Tetragonal YGeTaO6 from first principles

This crystal was built from ScGeTaO6 (P42nm) by replacing Sc by Y.

Method
VASP relaxed the cell in r2SCAN, with PBE PAW potentials (O, Ge_d, Y_sv, Ta_pv), a 520 eV cutoff, Gaussian smearing of 0.02 eV. That geometry also served for the hybrid HSE06 (VASP). A copy was also relaxed with PBEsol (VASP).

Computing times, on virtual CPUs of a shared AMD EPYC server
Method | k-points | One run
r2SCAN (VASP) | 5×5×2 | 5.4 min on 1 CPU
PBEsol (VASP) | 5×5×2 | 3.5 min on 1 CPU
mBJ (VASP) | 5×5×2 | 6.1 min on 1 CPU
OFR2 (VASP) | 5×5×2 | 2.7 min on 2 CPUs
revPBE0 (VASP) | 3×3×1 | 12 min on 2 CPUs
HSE06 (VASP) | 3×3×1 | 13 min on 2 CPUs
One run is the wall time to compute the 18-atom cell from scratch, at fixed geometry with those k-points, plus any analysis of its bands, orbitals and charges, which differs between methods.

A static permittivity above about 25 can be sensitive to the pseudopotential for Ta. Programs then differ by 10 to 40%, and two that agree can share an error.

Properties
Band gap (eV): r2SCAN gives 3.18, HSE06 gives 4.31, PBEsol gives 2.61
Formation energy (eV/atom): r2SCAN gives −2.890, PBEsol gives −2.724
Volume per atom (Å³): r2SCAN gives 11.81, PBEsol gives 11.78
Mean static permittivity: PBEsol gives 29.8

In r2SCAN the gap is direct; the valence edge is mainly O p.

Stability
At 0 K, PBEsol finds no imaginary vibration at the zone centre.

Structure
The crystal is tetragonal (P42nm). Its primitive cell in extended XYZ format, in Å:
18
Lattice="4.7562 0 0 0 4.7562 0 0 0 9.3992" pbc="T T T"
O 0.828 0.828 4.6
O 1.55 3.206 9.299
O 3.928 3.928 4.6
O 3.206 1.55 9.299
O 0.966 0.966 1.754
O 1.412 3.344 6.454
O 3.79 3.79 1.754
O 3.344 1.412 6.454
O 1.014 1.014 7.606
O 1.364 3.392 2.906
O 3.742 3.742 7.606
O 3.392 1.364 2.906
Y 0 0 0.006
Y 2.378 2.378 4.705
Ge 0 0 3.102
Ge 2.378 2.378 7.802
Ta 0 0 6.272
Ta 2.378 2.378 1.573